Relaxed structures: MoS2

In a sheet of MoS2, a fraction x of the S atoms was replaced by Se. Every composition used one cell of 6 atoms with 4 of these sites, and the atoms and the in-plane lattice relaxed.

A sheet of Mo2SeS3, relaxed in LDA (GPAW):
6
Lattice="0 5.4445 0 -3.1466 0 0 0 0 16.1827" pbc="T T F"
S -1.573 0.907 6.542
S 0 3.631 6.513
Mo 0 1.828 8.063
Mo -1.573 4.524 8.063
S 0 3.63 9.6
Se -1.573 0.906 9.767

A sheet of MoSeS, relaxed in LDA (GPAW):
6
Lattice="0 5.4913 0 -3.1774 0 0 0 0 16.2284" pbc="T T F"
Se 0 3.661 6.411
S -1.589 0.915 6.609
Mo 0 1.83 8.115
Mo -1.589 4.576 8.114
S 0 3.661 9.62
Se -1.589 0.916 9.817

A sheet of Mo2Se3S, relaxed in LDA (GPAW):
6
Lattice="0 5.5535 0 -3.2089 0 0 0 0 16.2741" pbc="T T F"
Se -1.604 0.924 6.438
S 0 3.704 6.606
Mo 0 1.867 8.107
Mo -1.604 4.612 8.109
Se -1.604 0.924 9.765
Se 0 3.704 9.797

A sheet of MoSe2, relaxed in LDA (GPAW):
6
Lattice="0 5.6129 0 -3.2406 0 0 0 0 16.3198" pbc="T T F"
Se -1.62 0.935 6.505
Se 0 3.742 6.505
Mo 0 1.871 8.16
Mo -1.62 4.677 8.16
Se -1.62 0.935 9.815
Se 0 3.742 9.815
